Relaxed structures from a DFT study of Pt on Ga's site in Ga2O3 (R-3c)

They can include metastable forms and reference structures, such as a clean host or a free molecule. Learned potentials proposed many of the starting structures, and made any amorphous part.

A periodic cell (Ga31O48Pt, charge -1), relaxed in DD-RSH-CAM:
80
Lattice="-4.9855 -8.6352 0 -9.971 0 0 -4.9855 -2.8784 -8.9624" pbc="T T T"
Ga -14.903 -8.613 -8.65
Ga -9.949 -8.595 -8.674
Ga -12.457 -4.29 -8.669
Ga -7.489 -4.336 -8.676
O -8.736 -9.755 -7.939
O -14.18 -4.521 -7.887
O -6.819 -2.757 -7.889
O -13.975 -10.081 -7.828
O -11.696 -8.754 -7.839
O -16.559 -8.686 -7.816
O -14.18 -7.058 -7.827
O -9.198 -7.008 -7.834
O -11.48 -5.745 -7.838
O -6.497 -5.735 -7.796
O -9.221 -4.43 -7.838
O -11.691 -2.739 -7.848
Ga -12.463 -7.186 -7.014
Ga -7.459 -7.205 -7.001
Ga -9.982 -2.878 -7.009
Pt -5.033 -2.926 -6.964
Ga -17.458 -10.054 -6.489
Ga -12.499 -10.079 -6.451
Ga -9.968 -5.766 -6.428
Ga -14.99 -5.723 -6.374
O -15.722 -10.212 -5.599
O -10.781 -10.218 -5.6
O -13.232 -8.514 -5.598
O -8.236 -8.514 -5.577
O -15.954 -7.217 -5.569
O -10.952 -7.213 -5.605
O -13.214 -5.892 -5.6
O -8.26 -5.908 -5.565
O -10.725 -4.199 -5.602
O -13.423 -2.897 -5.627
O -8.464 -2.891 -5.581
O -5.775 -4.493 -5.17
Ga -9.971 -8.654 -4.774
Ga -14.968 -8.641 -4.77
Ga -12.456 -4.328 -4.776
Ga -7.546 -4.351 -4.708
Ga -12.466 -7.2 -4.195
Ga -7.481 -7.209 -4.164
Ga -5.031 -2.951 -4.19
Ga -9.979 -2.868 -4.19
O -11.493 -8.645 -3.368
O -14.203 -7.323 -3.367
O -9.231 -7.336 -3.352
O -11.688 -5.631 -3.39
O -9.009 -4.321 -3.351
O -11.706 -2.993 -3.37
O -9.222 -1.309 -3.355
O -4.252 -1.342 -3.385
O -6.498 -8.648 -3.345
O -3.961 -4.297 -3.33
O -6.747 -3.006 -3.31
O -6.787 -5.712 -3.184
Ga -4.978 -5.747 -2.553
Ga -9.98 -5.763 -2.523
Ga -7.491 -1.443 -2.521
Ga -2.511 -1.434 -2.541
Ga -9.983 -8.632 -1.958
Ga -12.454 -4.288 -1.962
Ga -14.957 -8.635 -1.922
Ga -7.47 -4.329 -1.906
O -8.25 -8.757 -1.153
O -13.424 -5.712 -1.208
O -13.21 -8.757 -1.127
O -10.728 -7.058 -1.135
O -5.709 -7.077 -1.082
O -8.473 -5.759 -1.078
O -10.721 -4.421 -1.133
O -5.724 -4.431 -1.096
O -8.229 -2.76 -1.119
O -3.248 -2.726 -1.111
O -10.957 -1.443 -1.116
O -5.962 -1.428 -1.113
Ga -7.455 -7.209 -0.303
Ga -12.454 -7.128 -0.328
Ga -9.962 -2.873 -0.272
Ga -4.985 -2.857 -0.276

A periodic cell (Ga31O48Pt, net moment 1 μB), relaxed in DD-RSH-CAM:
80
Lattice="-4.9855 -8.6352 0 -9.971 0 0 -4.9855 -2.8784 -8.9624" pbc="T T T"
Ga -14.971 -8.624 -8.669
Ga -9.985 -8.633 -8.677
Ga -12.441 -4.317 -8.682
Ga -7.505 -4.329 -8.681
O -8.957 -10.041 -7.865
O -11.715 -8.76 -7.852
O -14.163 -4.49 -7.872
O -6.929 -2.716 -7.909
O -14.035 -10.048 -7.839
O -16.694 -8.758 -7.836
O -14.194 -7.065 -7.845
O -9.219 -7.064 -7.846
O -11.48 -5.763 -7.849
O -6.496 -5.755 -7.847
O -9.239 -4.456 -7.847
O -11.716 -2.748 -7.828
Ga -12.453 -7.197 -7.022
Ga -7.483 -7.193 -7.022
Ga -9.973 -2.883 -7.015
Pt -4.97 -2.892 -6.924
Ga -12.503 -10.071 -6.473
Ga -17.418 -10.068 -6.413
Ga -14.939 -5.803 -6.449
Ga -9.965 -5.757 -6.435
O -15.689 -10.208 -5.588
O -10.741 -10.189 -5.621
O -13.218 -8.505 -5.606
O -8.232 -8.503 -5.604
O -15.932 -7.205 -5.603
O -10.947 -7.195 -5.607
O -13.209 -5.891 -5.6
O -8.223 -5.887 -5.61
O -10.706 -4.198 -5.591
O -5.719 -4.225 -5.602
O -8.456 -2.879 -5.597
O -13.305 -2.83 -5.419
Ga -14.948 -8.637 -4.768
Ga -9.959 -8.62 -4.777
Ga -7.485 -4.314 -4.775
Ga -12.419 -4.348 -4.743
Ga -12.461 -7.205 -4.194
Ga -7.468 -7.195 -4.193
Ga -9.962 -2.874 -4.181
Ga -4.938 -2.884 -4.13
O -11.479 -8.644 -3.375
O -6.488 -8.635 -3.366
O -14.191 -7.329 -3.361
O -9.212 -7.317 -3.38
O -11.699 -5.634 -3.359
O -6.713 -5.623 -3.371
O -8.977 -4.321 -3.364
O -6.699 -3.012 -3.377
O -9.209 -1.305 -3.356
O -4.236 -1.296 -3.356
O -3.99 -4.333 -3.338
O -11.667 -3.017 -3.302
Ga -9.963 -5.761 -2.536
Ga -4.978 -5.769 -2.532
Ga -7.476 -1.448 -2.544
Ga -2.487 -1.434 -2.54
Ga -9.984 -8.636 -1.957
Ga -7.474 -4.326 -1.95
Ga -14.952 -8.637 -1.936
Ga -12.457 -4.318 -1.929
O -8.26 -8.774 -1.17
O -13.212 -8.772 -1.122
O -10.74 -7.071 -1.133
O -5.745 -7.067 -1.126
O -13.442 -5.756 -1.123
O -8.463 -5.763 -1.131
O -10.718 -4.455 -1.11
O -5.742 -4.455 -1.123
O -8.231 -2.758 -1.141
O -3.257 -2.751 -1.115
O -10.957 -1.429 -1.111
O -5.974 -1.446 -1.126
Ga -12.466 -7.197 -0.296
Ga -7.505 -7.215 -0.322
Ga -9.968 -2.87 -0.309
Ga -4.993 -2.886 -0.292
